Orthorhombic KRbTiCl5 from first principles

KRbTiCl5 was modelled from Rb2TiF5 (P4/mmm) by replacing F by Cl, then making a 2 + 2 superlattice of Rb and K (100) planes (on the ordered crystal's own axes).

Method
We optimised the atoms and lattice with plane-wave r2SCAN in VASP, keeping the symmetry. For comparison we relaxed it with PBEsol (GPAW).

Computing times, on virtual CPUs of a shared Intel Xeon server
Method | k-points | One run
r2SCAN (VASP) | 7×4×2 | not given
r2SCAN (GPAW) | 7×4×2 | 16 min on 8 CPUs
PBEsol (GPAW) | 7×4×2 | 5.8 min on 8 CPUs
HSE06 (VASP) | 4×3×1 | not given
PBEsol+DMFT (w2dynamics) | 8×6×2 | not given
One run is the wall time to compute the 16-atom cell from scratch, at fixed geometry with those k-points, plus any analysis of its bands, orbitals and charges, which differs between methods. DMFT's k-points and times are for primitive cells, which can have fewer atoms, and one run covers its bands and all the iterations of its loop.

A machine-learned potential finds that this structure, once disturbed, distorts and gains at least 8 meV per atom. r2SCAN tends to overstate a metal's moments. r2SCAN often misses the gap of magnetic compounds like this one. Bulk KRbTiCl5 (2 + 2 superlattice) was computed with parallel spins. At its relaxed geometry under PBEsol, one antiparallel start ends within 15 meV per magnetic atom, so the true order is left open. The k-mesh alone can make changes of about 3% in the density of states, so its trend here is hardly resolved. A review of the runs doubts the band gap from PBEsol+DMFT (w2dynamics), as the run may have ended in a false, metastable or unconverged electronic or spin state.

Structure
data_KRbTiCl5
_symmetry_space_group_name_H-M 'Pmm2'
_symmetry_Int_Tables_number 25
_cell_length_a 4.774
_cell_length_b 7.095
_cell_length_c 14.193
_cell_angle_alpha 90
_cell_angle_beta 90
_cell_angle_gamma 90
loop_
_atom_site_label
_atom_site_fract_x
_atom_site_fract_y
_atom_site_fract_z
Cl1 0.5 0 0.9964
Cl2 0.5 0 0.5034
Cl3 0 0.2414 0.8772
Cl4 0 0.2399 0.3823
Cl5 0 0.2387 0.6241
Cl6 0 0.2425 0.1164
Ti1 0 0 0.9968
Ti2 0 0 0.5031
K1 0.5 0.5 0.9968
Rb1 0.5 0.5 0.5035
K2 0.5 0 0.7507
Rb2 0.5 0 0.2492

Properties
Property | Method and value
Formation energy (eV/atom) | r2SCAN gives −2.087, PBEsol gives −1.868
Spin moment per atom (μB) | r2SCAN gives 0.13, PBEsol gives 0.12
Volume per atom (Å³) | r2SCAN gives 30.04, PBEsol gives 28.94

It has no band gap in r2SCAN, and the states at the Fermi level are mainly Ti d. Dynamical mean-field theory (PBEsol+DMFT in w2dynamics; U = 4.6 eV and J = 0.57 eV on Ti d; a static U of 4 eV on Cl p) describes the paramagnet at 600 K. Such results depend on U and J, and a gap is typically 0.6 eV off. The paramagnet is an insulator, whose states are 87% Ti d just below the gap and 90% just above. It has a gap of about 0.4 eV and unscreened d moments of up to 1.0 μB.

Stability
At 0 K, the machine-learned potential MACE-MPA-0 finds it unstable, with imaginary vibration in a supercell of 64 atoms (down to 29i cm⁻¹).